MnCr3Co4Ge4 (C2/m)

This crystal was built from MnCoGe (P63/mmc) by replacing 75% of the Mn by Cr in an ordered pattern.

VASP relaxed the cell in r2SCAN, with PBE PAW potentials (Cr, Mn_pv, Co, Ge_d), a 500 eV cutoff, Gaussian smearing of 0.1 eV. A copy was also relaxed with PBEsol (Quantum ESPRESSO) and the machine-learned potential PET-OMat-S.

Computing times, on virtual CPUs of a shared Intel Xeon server
Method | k-points | One run
r2SCAN (VASP) | 9×9×9 | not given
PBEsol (Quantum ESPRESSO) | 9×9×9 | 16 min on 16 CPUs
PET-OMat-S | n/a | under 1 s on 1 CPU
PBEsol+DMFT (w2dynamics) | 10×10×10 | not given
One run is the wall time to compute the 12-atom cell from scratch, at fixed geometry with those k-points, plus any analysis of its bands, orbitals and charges, which differs between methods. DMFT's k-points and times are for primitive cells, which can have fewer atoms, and one run covers its bands and all the iterations of its loop.

r2SCAN tends to overstate a metal's moments. The formation energy's elemental references include antiferromagnetic fcc Mn. The density of states is a broadened average over interpolated bands, and can be 20% or more from the value at the Fermi level itself. The spins were started parallel, and another order may lie lower.

data_MnCr3Co4Ge4
_symmetry_space_group_name_H-M 'C2/m'
_symmetry_Int_Tables_number 12
_cell_length_a 12.769
_cell_length_b 4.051
_cell_length_c 7.025
_cell_angle_alpha 90
_cell_angle_beta 123.36
_cell_angle_gamma 90
loop_
_atom_site_label
_atom_site_fract_x
_atom_site_fract_y
_atom_site_fract_z
Cr1 0.2513 0 0.2499
Cr2 0 0.5 0.5
Mn1 0 0 0
Co1 0.3789 0 0.0446
Co2 0.1234 0 0.456
Ge1 0.629 0 0.2964
Ge2 0.1263 0 0.792

At 0 K, PET-OMat-S finds no imaginary vibration in a supercell of 24 atoms.

Property | r2SCAN | PBEsol | PET-OMat-S
Formation energy (eV/atom) | −0.099 | −0.133 | −0.129
Spin moment per atom (μB) | 1.23 | 0.80 | n/a
Volume per atom (Å³) | 12.64 | 11.80 | 12.24
Bulk modulus (GPa) | n/a | n/a | 168
Density of states within 0.4 eV of E_F (states/eV per atom) | 0.56 | 0.95 | n/a

It has no band gap in r2SCAN, and the states at the Fermi level are mainly Co d and Cr d. Dynamical mean-field theory (PBEsol+DMFT in w2dynamics; U = 7.3 eV and J = 0.88 eV on Co d; U = 4.5 eV and J = 0.7 eV on Cr d; U = 6 eV and J = 0.76 eV on Mn d) describes the paramagnet at 600 K. Such results depend on U and J. The paramagnet is a bad metal, in which d electrons of Cr and Mn scatter too strongly to form quasiparticles, so it has no mass enhancement. It has unscreened d moments of up to 3.2 μB.